Monoclinic MgCu3O4 from first principles

This crystal was built from MgZn3O4 (Cm; itself made from ZnO by substitution) by replacing Zn by Cu.

How was it computed?
VASP relaxed the cell in PBE, with PBE PAW potentials (O, Mg, Cu), a 520 eV cutoff, Gaussian smearing of 0.1 eV. A copy was also relaxed with the machine-learned potential SevenNet-0.

Computing times, on virtual CPUs of a shared server
Method | k-points | One run
PBE (VASP) | 12×8×12 | 2.1 min on 12 CPUs
SevenNet-0 | n/a | under 1 s on 1 CPU
One run is the wall time to compute the 8-atom cell from scratch, at fixed geometry with those k-points, plus any analysis of its bands, orbitals and charges, which differs between methods.

The density of states is a broadened average over interpolated bands, and can be 20% or more from the value at the Fermi level itself.

Where are the atoms?
data_MgCu3O4
_symmetry_space_group_name_H-M 'Cm'
_symmetry_Int_Tables_number 8
_cell_length_a 11.918
_cell_length_b 3.231
_cell_length_c 5.53
_cell_angle_alpha 90
_cell_angle_beta 117.22
_cell_angle_gamma 90
loop_
_atom_site_label
_atom_site_fract_x
_atom_site_fract_y
_atom_site_fract_z
O1 0.06 0 0.7245
O2 0.8125 0 0.1407
O3 0.5643 0 0.2313
O4 0.3116 0 0.6436
Mg1 0.7529 0 0.4239
Cu1 0.2429 0 0.9162
Cu2 0.9984 0 0.3243
Cu3 0.4967 0 0.8349

What does the calculation predict?
Formation energy (eV/atom): PBE gives −0.954
Volume per atom (Å³): PBE gives 11.83, SevenNet-0 gives 11.83
Bulk modulus (GPa): SevenNet-0 gives 116
Density of states at E_F (states/eV per atom): PBE gives 1.01

It has no band gap in PBE, and the states at the Fermi level are mainly Cu d and O p.

What is known of its stability?
At 0 K, SevenNet-0 finds no imaginary vibration in a supercell of 16 atoms.